Relaxed structures: Cu2SeBr

Films of Cu2SeBr with (11-20) faces were cut to different thicknesses. Each has the bulk's composition, and bare surfaces. Indices refer to the conventional cell of the ordered crystal (R3m). The in-plane lattice was held at the bulk's, and all atoms relaxed.

Cu2SeBr (R3m), relaxed in PBE+D3 (CP2K):
{"group": "R3m", "cell": {"a": 3.892, "c": 19.747}, "sites": [["Br", "3a", 0, 0, 0.6225], ["Cu", "3a", 0, 0, 0.0081], ["Cu", "3a", 0, 0, 0.4941], ["Se", "3a", 0, 0, 0.1253]]}

The (11-20) surface of Cu2SeBr (R3m), 3.9 Å film, relaxed in PBEsol (VASP):
8
Lattice="6.8842 -0.0001 0 -2.1562 6.3153 0 0 0 14.9263" pbc="T T F"
Se 3.695 2.201 6.31
Br -0.851 5.476 6.34
Cu 3.366 0.099 7.198
Cu 5.506 3.276 7.152
Cu 2.288 3.256 7.729
Cu 6.584 0.118 7.775
Br 0.227 2.318 8.586
Se 2.617 5.359 8.616

The (11-20) surface of Cu2SeBr (R3m), 3.9 Å film, relaxed in PBE+D3 (CP2K):
8
Lattice="6.9554 0.0008 0 -2.1776 6.3781 0 0 0 14.9263" pbc="T T F"
Se 3.691 2.247 6.183
Br -0.84 5.508 6.338
Cu 5.536 3.253 7.145
Cu 3.452 0.156 7.211
Cu 2.363 3.345 7.715
Cu 6.625 0.064 7.782
Br 0.249 2.319 8.588
Se 2.602 5.436 8.743

The (11-20) surface of Cu2SeBr (R3m), 5.8 Å film, relaxed in PBEsol (VASP):
12
Lattice="6.8842 -0.0001 0 -2.1562 6.3153 0 0 0 16.8526" pbc="T T F"
Se 3.34 2.499 6.181
Br -0.768 5.423 6.399
Cu 3.383 0.397 7.084
Cu 5.301 3.278 7.139
Br 0.124 2.142 8.426
Cu 2.991 2.92 8.426
Se 2.551 5.345 8.426
Cu 4.814 5.868 8.426
Cu 5.301 3.278 9.714
Cu 3.383 0.397 9.768
Br -0.768 5.423 10.453
Se 3.34 2.499 10.672

The (11-20) surface of Cu2SeBr (R3m), 5.8 Å film, relaxed in PBE+D3 (CP2K):
12
Lattice="6.9554 0.0008 0 -2.1776 6.3781 0 0 0 16.8526" pbc="T T F"
Se 3.373 2.511 6.14
Br -0.822 5.478 6.364
Cu 3.402 0.368 7.056
Cu 5.389 3.24 7.067
Br 0.184 2.229 8.426
Cu 3.019 2.95 8.426
Se 2.6 5.418 8.426
Cu 4.851 6.077 8.426
Cu 3.402 0.368 9.797
Cu 5.389 3.24 9.785
Br -0.822 5.478 10.488
Se 3.373 2.511 10.713

The (11-20) surface of Cu2SeBr (R3m), 7.7 Å film, relaxed in PBEsol (VASP):
16
Lattice="6.8842 -0.0001 0 -2.1562 6.3153 0 0 0 18.7789" pbc="T T F"
Br -1.066 5.461 6.324
Se 3.624 2.189 6.383
Cu 3.065 0.111 7.098
Cu 5.341 3.34 7.308
Cu 2.802 3.261 8.233
Br 0.277 2.328 8.435
Cu 4.734 6.152 8.415
Se 2.499 5.576 8.499
Se 3.577 2.418 10.28
Br -0.801 5.485 10.344
Cu 5.812 2.994 10.364
Cu 3.88 0.103 10.546
Cu 6.419 0.183 11.471
Cu 1.987 3.269 11.681
Se 2.546 5.347 12.396
Br 0.012 2.304 12.455
